Relaxed structures: Mo4S5Se3

In Mo4S5Se3, every Mo atom was replaced by Ti, Sn, W or Re. Each began in the structure of Mo4S5Se3, and the atoms and the lattice relaxed within its symmetry.

Sn4S5Se3 (P3m1), unstable to distortion according to a learned potential, relaxed in PBE+D3(BJ):
{"group": "P3m1", "cell": {"a": 3.698, "c": 22.707}, "sites": [["S", "1a", 0, 0, 0.303], ["S", "1c", "2/3", "1/3", 0.0533], ["S", "1c", "2/3", "1/3", 0.1959], ["S", "1c", "2/3", "1/3", 0.5517], ["S", "1c", "2/3", "1/3", 0.695], ["Se", "1a", 0, 0, 0.4507], ["Se", "1a", 0, 0, 0.7993], ["Se", "1a", 0, 0, 0.9529], ["Sn", "1a", 0, 0, 0.1259], ["Sn", "1a", 0, 0, 0.6236], ["Sn", "1c", "2/3", "1/3", 0.3728], ["Sn", "1c", "2/3", "1/3", 0.8758]]}

Re4S5Se3 (P3m1), unstable to distortion according to a learned potential, relaxed in PBE+D3(BJ):
{"group": "P3m1", "cell": {"a": 3.143, "c": 24.616}, "sites": [["Re", "1a", 0, 0, 0.1281], ["Re", "1a", 0, 0, 0.6232], ["Re", "1c", "2/3", "1/3", 0.3691], ["Re", "1c", "2/3", "1/3", 0.8757], ["S", "1a", 0, 0, 0.3079], ["S", "1c", "2/3", "1/3", 0.0637], ["S", "1c", "2/3", "1/3", 0.1912], ["S", "1c", "2/3", "1/3", 0.5592], ["S", "1c", "2/3", "1/3", 0.6866], ["Se", "1a", 0, 0, 0.4438], ["Se", "1a", 0, 0, 0.804], ["Se", "1a", 0, 0, 0.9475]]}

Sn4S5Se3 (P3m1), held on the lattice of Mo4S5Se3, relaxed in PBE+D3(BJ):
{"group": "P3m1", "cell": {"a": 3.195, "c": 24.655}, "sites": [["S", "1a", 0, 0, 0.2974], ["S", "1c", "2/3", "1/3", 0.0595], ["S", "1c", "2/3", "1/3", 0.1987], ["S", "1c", "2/3", "1/3", 0.5515], ["S", "1c", "2/3", "1/3", 0.6922], ["Se", "1a", 0, 0, 0.455], ["Se", "1a", 0, 0, 0.7893], ["Se", "1a", 0, 0, 0.9622], ["Sn", "1a", 0, 0, 0.1296], ["Sn", "1a", 0, 0, 0.6219], ["Sn", "1c", "2/3", "1/3", 0.3668], ["Sn", "1c", "2/3", "1/3", 0.8759]]}
